Computed properties of Ca2Fe2Cu (Immm)

This crystal was built from Ca2Ni2Cu (Immm) by replacing Ni by Fe.

The geometry is from PBEsol (420 eV cutoff) under symmetry constraints. Values from the hybrid HSE06, the machine-learned potential SevenNet-l3i5 and r2SCAN follow a separate relaxation.

Computing times, on virtual CPUs of a shared AMD EPYC server
Method | k-points | One run
PBEsol | 12×12×12 | 2.1 min on 1 CPU
r2SCAN | 12×12×12 | 71 s on 2 CPUs
HSE06 | 10×10×10 | 2 min on 16 CPUs
SevenNet-l3i5 | n/a | under 1 s on 1 CPU
PBEsol+DMFT (w2dynamics) | 8×8×8 | not given
One run is the wall time to compute the 5-atom cell from scratch, at fixed geometry with those k-points, plus any analysis of its bands, orbitals and charges, which differs between methods. DMFT's k-points and times are for primitive cells, which can have fewer atoms, and one run covers its bands and all the iterations of its loop.

HSE06 tends to make a metal's bands too wide and its moments too large, so a GGA is often nearer to measurement. The density of states is a broadened average over interpolated bands, and can be 20% or more from the value at the Fermi level itself. Bulk Ca2Fe2Cu was computed with parallel spins. At its relaxed geometry under PBEsol, the lower of two antiparallel starts ends about 20 meV per magnetic atom lower, so the moment, gap and stability given are not the ground state's.

The crystal is orthorhombic (Immm). Its primitive cell in fractional coordinates:
a, b, c = 5.652, 5.652, 5.652 Å; α, β, γ = 134.45°, 130.9°, 69.2°
Ca 0.3098 0.3098 0
Ca 0.6902 0.6902 0
Fe 0.2458 0 0.2458
Fe 0.7542 0 0.7542
Cu 0 0.5 0.5

Property | PBEsol | HSE06 | SevenNet-l3i5 | r2SCAN
Formation energy (eV/atom) | 0.292 | n/a | 0.143 | 0.278
Spin moment per atom (μB) | 0.85 | 1.18 | n/a | 0.99
Volume per atom (Å³) | 19.12 | n/a | 20.58 | 20.67
Bulk modulus (GPa) | 53 | n/a | 44 | 44
Density of states at E_F (states/eV per atom) | 1.10 | 0.47 | n/a | 0.55
Shear modulus (GPa) | 32 | n/a | 30 | 29
Debye temperature from elasticity (K) | 331 | n/a | 324 | 321
Highest phonon at Γ (cm⁻¹) | 247 | n/a | 287 | 256

It has no band gap in PBEsol, and the states at the Fermi level are mainly Fe d. It has none in HSE06 either. Dynamical mean-field theory (PBEsol+DMFT in w2dynamics; U = 6.6 eV and J = 0.82 eV on Fe d) describes the paramagnet at 600 K. Such results depend on U and J. The paramagnet is a metal whose quasiparticles are damped, so its mass enhancement is rough. It has a mass enhancement of 6.2 and unscreened d moments of up to 1.9 μB.

At 0 K, PBEsol finds no imaginary vibration at the zone centre, though SevenNet-l3i5 finds it unstable, with imaginary vibration in a supercell of 40 atoms (down to 55i cm⁻¹). In PBEsol it is unstable against its elements.